PbHgSn2SeS3 (Cm)

This crystal was derived from PbCdSn2Se4 (C2/m; itself made from PbSnTe2 by substitution) by replacing 75% of the Se by S in an ordered pattern, then replacing Cd by Hg.

The geometry is from PBEsol (VASP, 450 eV cutoff) under symmetry constraints. Single-point runs followed with MGGAC (VASP). Values from the machine-learned potential PET-OMat-S follow a separate relaxation.

Computing times, on virtual CPUs of a shared Intel Xeon server
Method | k-points | One run
PBEsol (VASP) | 6×6×3 | not given
r2SCAN (GPAW) | 6×6×3 | 4 min on 6 CPUs
MGGAC (VASP) | 6×6×3 | not given
PET-OMat-S | n/a | under 1 s on 1 CPU
One run is the wall time to compute the 8-atom cell from scratch, at fixed geometry with those k-points, plus any analysis of its bands, orbitals and charges, which differs between methods.

A machine-learned potential finds that this structure, once disturbed, distorts and gains at least 23 meV per atom. Spin-orbit coupling is left out of the properties listed below, though the crystal holds Hg and Pb. The formation energy's elemental references include the S8 molecule. MGGAC is a meta-GGA whose exchange comes from a model hole and depends on the kinetic energy density alone.

The crystal is monoclinic (Cm). Its primitive cell in POSCAR format:
PbHgSn2SeS3
1.0
6.7833 -2.0283 0.1835
6.7833 2.0283 0.1835
-1.0375 0 7.0246
S Se Hg Sn Pb
3 1 1 2 1
Direct
0.3565 0.3565 0.1038
0.1159 0.1159 0.3748
0.6314 0.6314 0.8798
0.8837 0.8837 0.6019
0.5167 0.5167 0.5239
0.7455 0.7455 0.2495
0.2515 0.2515 0.7555
0.9988 0.9988 0.0108

Hg has 3 S at 2.72 to 2.81 and 2 Se at 2.81 Å; Pb has 5 S at 2.87 to 2.94 and 1 Se at 3.13 Å.

Property | PBEsol | PET-OMat-S | MGGAC
Band gap (eV) | 0.00 | n/a | 0.22
Formation energy (eV/atom) | −0.375 | −0.348 | n/a
Volume per atom (Å³) | 24.26 | 25.82 | n/a

It has no band gap in PBEsol.

At 0 K, PET-OMat-S finds it unstable, with imaginary vibration at the zone centre (down to 55i cm⁻¹).